Computed properties of CaZrNb2O8 (I-4m2)

CaZrNb2O8 was derived from CaZrV2O8 (I-4m2) by replacing V by Nb.

How was it computed?
The geometry is from r2SCAN (VASP, 520 eV cutoff) under symmetry constraints. Single-point runs followed with G0W0@HSE06 (VASP). Values from PBEsol (Quantum ESPRESSO) follow a separate relaxation.

Computing times, on virtual CPUs of a shared Intel Xeon server
Method | k-points | One run
r2SCAN (VASP) | 5×5×5 | not given
PBEsol (Quantum ESPRESSO) | 5×5×5 | 3.4 min on 2 CPUs
mBJ (VASP) | 5×5×5 | not given
HSE06 (Quantum ESPRESSO) | 3×3×3 | 13 min on 16 CPUs
DD-RSH-CAM (VASP) | 3×3×3 | not given
G0W0@HSE06 (VASP) | 3×3×3 | not given
QSGW (VASP) | 2×2×2 | not given
G0W0+BSE (VASP) | 5×5×5 | not given
One run is the wall time to compute the 12-atom cell from scratch, at fixed geometry with those k-points, plus any analysis of its bands, orbitals and charges, which differs between methods. One run of DD-RSH-CAM (VASP) leaves out the run for its permittivity. The time of a method with +BSE in its name includes its semilocal bands and screening, but not the run whose gap it borrows.

The G0W0@HSE06 gap is rough, as its basis and k-mesh aren't fully converged.

Where are the atoms?
data_CaZrNb2O8
_symmetry_space_group_name_H-M 'I-4m2'
_symmetry_Int_Tables_number 119
_cell_length_a 7.151
_cell_length_b 7.151
_cell_length_c 6.509
_cell_angle_alpha 90
_cell_angle_beta 90
_cell_angle_gamma 90
loop_
_atom_site_label
_atom_site_fract_x
_atom_site_fract_y
_atom_site_fract_z
O1 0.2063 0 0.3299
O2 0 0.3166 0.0512
Ca1 0 0 0
Nb1 0 0 0.5
Nb2 0 0.5 0.25
Zr1 0.5 0 0.25

What does the calculation predict?
Property | r2SCAN | G0W0@HSE06 | PBEsol
Band gap (eV) | 3.66 | 5.45 | 3.20
Formation energy (eV/atom) | −3.168 | n/a | −2.943
Volume per atom (Å³) | 13.87 | n/a | 13.69
Bulk modulus (GPa) | 144 | n/a | 141
Harmonic-mean electron mass (m_e) | 0.853 | n/a | 0.818
Harmonic-mean hole mass (m_e) | 1.65 | n/a | 1.61

In r2SCAN the gap is direct; the valence edge is mainly O p; the conduction edge is mainly Nb d and Zr d. QSGW tends to overestimate gaps. The self-consistent QSGW in the program VASP gives a band gap of 6.18 eV. Excitons were added by the Bethe-Salpeter equation (G0W0+BSE, in VASP), on r2SCAN bands moved rigidly to the gap of G0W0@HSE06. In tests, such excitons' binding energies lay 10 to 90% above those of published calculations. The ions are held still. In a polar crystal their screening weakens the real binding, at times severalfold if it is well under 1 eV. The equation's k-mesh and limited bands can put its refractive index 5% off, or 10% near the absorption edge. Too narrow a borrowed gap puts the excitons too low by as much, and an index too high. In G0W0+BSE, the lowest direct exciton's binding energy is 0.57 eV and the mean refractive index at 589 nm is 2.04. The binding energy counts from the smallest direct gap, and that exciton is dark or weak.

What is known of its stability?
At 0 K, PBEsol finds no imaginary vibration at the zone centre, though the machine-learned potential SevenNet-l3i5 finds it unstable against strain.